Relaxed structures: BaTe

A uniaxial stress strained BaTe along [001]. Positive strain is tensile. The atoms and the rest of the lattice relaxed, so that the only stress is the imposed one.

BaTe (Fm-3m), relaxed in PBE+D3(BJ) (Quantum ESPRESSO):
{"group": "Fm-3m", "cell": {"a": 6.978}, "sites": [["Ba", "4a", 0, 0, 0], ["Te", "4b", 0, 0, 0.5]]}

BaTe (Fm-3m), -0.75% uniaxial strain along [001], relaxed in PBEsol (VASP):
{"group": "I4/mmm", "cell": {"a": 4.913, "c": 6.891}, "sites": [["Ba", "2a", 0, 0, 0], ["Te", "2b", 0, 0, 0.5]]}

BaTe (Fm-3m), -0.75% uniaxial strain along [001], relaxed in PBE+D3(BJ) (Quantum ESPRESSO):
{"group": "I4/mmm", "cell": {"a": 4.937, "c": 6.925}, "sites": [["Ba", "2a", 0, 0, 0], ["Te", "2b", 0, 0, 0.5]]}

BaTe (Fm-3m), -0.75% uniaxial strain along [001], relaxed in r2SCAN (GPAW):
{"group": "I4/mmm", "cell": {"a": 5.005, "c": 7.019}, "sites": [["Ba", "2a", 0, 0, 0], ["Te", "2b", 0, 0, 0.5]]}

BaTe (Fm-3m), +0.75% uniaxial strain along [001], relaxed in PBEsol (VASP):
{"group": "I4/mmm", "cell": {"a": 4.906, "c": 6.995}, "sites": [["Ba", "2a", 0, 0, 0], ["Te", "2b", 0, 0, 0.5]]}

BaTe (Fm-3m), +0.75% uniaxial strain along [001], relaxed in PBE+D3(BJ) (Quantum ESPRESSO):
{"group": "I4/mmm", "cell": {"a": 4.931, "c": 7.03}, "sites": [["Ba", "2a", 0, 0, 0], ["Te", "2b", 0, 0, 0.5]]}

BaTe (Fm-3m), +0.75% uniaxial strain along [001], relaxed in r2SCAN (GPAW):
{"group": "I4/mmm", "cell": {"a": 4.996, "c": 7.125}, "sites": [["Ba", "2a", 0, 0, 0], ["Te", "2b", 0, 0, 0.5]]}

BaTe (Fm-3m), +1.5% uniaxial strain along [001], relaxed in PBEsol (VASP):
{"group": "I4/mmm", "cell": {"a": 4.902, "c": 7.047}, "sites": [["Ba", "2a", 0, 0, 0], ["Te", "2b", 0, 0, 0.5]]}

BaTe (Fm-3m), +1.5% uniaxial strain along [001], relaxed in PBE+D3(BJ) (Quantum ESPRESSO):
{"group": "I4/mmm", "cell": {"a": 4.927, "c": 7.082}, "sites": [["Ba", "2a", 0, 0, 0], ["Te", "2b", 0, 0, 0.5]]}

BaTe (Fm-3m), +1.5% uniaxial strain along [001], relaxed in r2SCAN (GPAW):
{"group": "I4/mmm", "cell": {"a": 4.992, "c": 7.178}, "sites": [["Ba", "2a", 0, 0, 0], ["Te", "2b", 0, 0, 0.5]]}

BaTe (Fm-3m), +1.5% uniaxial strain along [001], other dimensions held, relaxed in PBEsol (VASP):
{"group": "I4/mmm", "cell": {"a": 4.909, "c": 7.047}, "sites": [["Ba", "2a", 0, 0, 0], ["Te", "2b", 0, 0, 0.5]]}

BaTe (Fm-3m), +1.5% uniaxial strain along [001], other dimensions held, relaxed in PBE+D3(BJ) (Quantum ESPRESSO):
{"group": "I4/mmm", "cell": {"a": 4.934, "c": 7.082}, "sites": [["Ba", "2a", 0, 0, 0], ["Te", "2b", 0, 0, 0.5]]}

BaTe (Fm-3m), +1.5% uniaxial strain along [001], other dimensions held, relaxed in r2SCAN (GPAW):
{"group": "I4/mmm", "cell": {"a": 5.001, "c": 7.178}, "sites": [["Ba", "2a", 0, 0, 0], ["Te", "2b", 0, 0, 0.5]]}
